Relaxed structures: LaScPd2InGa

The In and Ga atoms of LaScPd2InGa were arranged in different patterns on the sites that they share. All patterns used one cell of 12 atoms with 4 of these sites, and the atoms and the lattice relaxed.

LaScPd2InGa (P2/m), relaxed in r2SCAN (VASP):
{"group": "P2/m", "cell": {"a": 7.027, "b": 4.582, "c": 7.933, "beta": 90.51}, "sites": [["Ga", "2n", 0.3017, 0.5, 0.1708], ["In", "2m", 0.2952, 0, 0.6646], ["La", "1a", 0, 0, 0], ["La", "1f", 0, 0.5, 0.5], ["Pd", "2m", 0.292, 0, 0.3206], ["Pd", "2n", 0.3062, 0.5, 0.8486], ["Sc", "1d", 0.5, 0, 0], ["Sc", "1h", 0.5, 0.5, 0.5]]}

LaScPd2InGa (P2/m), relaxed in PBEsol (VASP):
{"group": "P2/m", "cell": {"a": 6.856, "b": 4.554, "c": 7.884, "beta": 90.37}, "sites": [["Ga", "2n", 0.2997, 0.5, 0.171], ["In", "2m", 0.2933, 0, 0.6646], ["La", "1a", 0, 0, 0], ["La", "1f", 0, 0.5, 0.5], ["Pd", "2m", 0.2881, 0, 0.3211], ["Pd", "2n", 0.3034, 0.5, 0.8482], ["Sc", "1d", 0.5, 0, 0], ["Sc", "1h", 0.5, 0.5, 0.5]]}

LaScPd2InGa (Cm), relaxed in r2SCAN (VASP):
{"group": "Cm", "cell": {"a": 7.926, "b": 4.592, "c": 7.029, "beta": 90.54}, "sites": [["Ga", "2a", 0.3332, 0, 0.6969], ["In", "2a", 0.1668, 0.5, 0.2918], ["La", "2a", 0.4999, 0.5, 0.9869], ["Pd", "2a", 0.1668, 0.5, 0.7067], ["Pd", "2a", 0.333, 0, 0.3082], ["Sc", "2a", 0.0003, 0, 0.5096]]}

LaScPd2InGa (Cm), relaxed in PBEsol (VASP):
{"group": "Cm", "cell": {"a": 7.879, "b": 4.566, "c": 6.854, "beta": 90.24}, "sites": [["Ga", "2a", 0.1667, 0.5, 0.301], ["In", "2a", 0.3333, 0, 0.7103], ["La", "2a", 0.4999, 0.5, 0.012], ["Pd", "2a", 0.1672, 0.5, 0.6953], ["Pd", "2a", 0.333, 0, 0.2901], ["Sc", "2a", 0.4999, 0.5, 0.4913]]}

LaScPd2InGa (P21/m), relaxed in PBEsol (VASP):
{"group": "P2_1/m", "cell": {"a": 6.859, "b": 4.508, "c": 7.97, "beta": 91.72}, "sites": [["Ga", "2e", 0.2892, 0.25, 0.9214], ["In", "2e", 0.306, 0.75, 0.421], ["La", "2e", 0.0017, 0.25, 0.2416], ["Pd", "2e", 0.2829, 0.25, 0.6047], ["Pd", "2e", 0.2998, 0.75, 0.0783], ["Sc", "2e", 0.4918, 0.75, 0.7701]]}
